Relaxed structures: WMoAl10

One point defect at a time was put into WMoAl10: W-on-Al antisite (site 2 of 5); W-on-Al antisite (site 3 of 5). The perfect cell has 36 atoms. Its lattice was held, and the atoms relaxed.

A neutral W-on-Al antisite (site 2 of 5) in WMoAl10 (P312), 36-atom cell, relaxed in PBE (VASP):
{"group": "R32", "cell": {"a": 8.507, "c": 26.655}, "sites": [["Al", "3a", 0, 0, 0], ["Al", "6c", 0, 0, 0.1665], ["Al", "6c", 0, 0, 0.3324], ["Al", "9d", 0, 0.6666, 0], ["Al", "9e", 0, 0.3326, 0.5], ["Al", "18f", 0.1076, 0.5537, 0.2492], ["Al", "18f", 0.1083, 0.5537, 0.5834], ["Al", "18f", 0.1094, 0.5546, 0.9172], ["Mo", "9e", 0, 0.6612, 0.5], ["W", "3b", 0, 0, 0.5], ["W", "9d", 0, 0.3338, 0]]}

A neutral W-on-Al antisite (site 3 of 5) in WMoAl10 (P312), 36-atom cell, relaxed in PBE (VASP):
{"group": "R32", "cell": {"a": 8.507, "c": 26.655}, "sites": [["Al", "6c", 0, 0, 0.3334], ["Al", "9d", 0, 0.3337, 0], ["Al", "9e", 0, 0.3339, 0.5], ["Al", "9e", 0, 0.6655, 0.5], ["Al", "18f", 0.1065, 0.8864, 0.2499], ["Al", "18f", 0.108, 0.8911, 0.9161], ["Al", "18f", 0.1083, 0.8887, 0.5825], ["Mo", "3b", 0, 0, 0.5], ["Mo", "6c", 0, 0, 0.1675], ["W", "3a", 0, 0, 0], ["W", "9d", 0, 0.6733, 0]]}
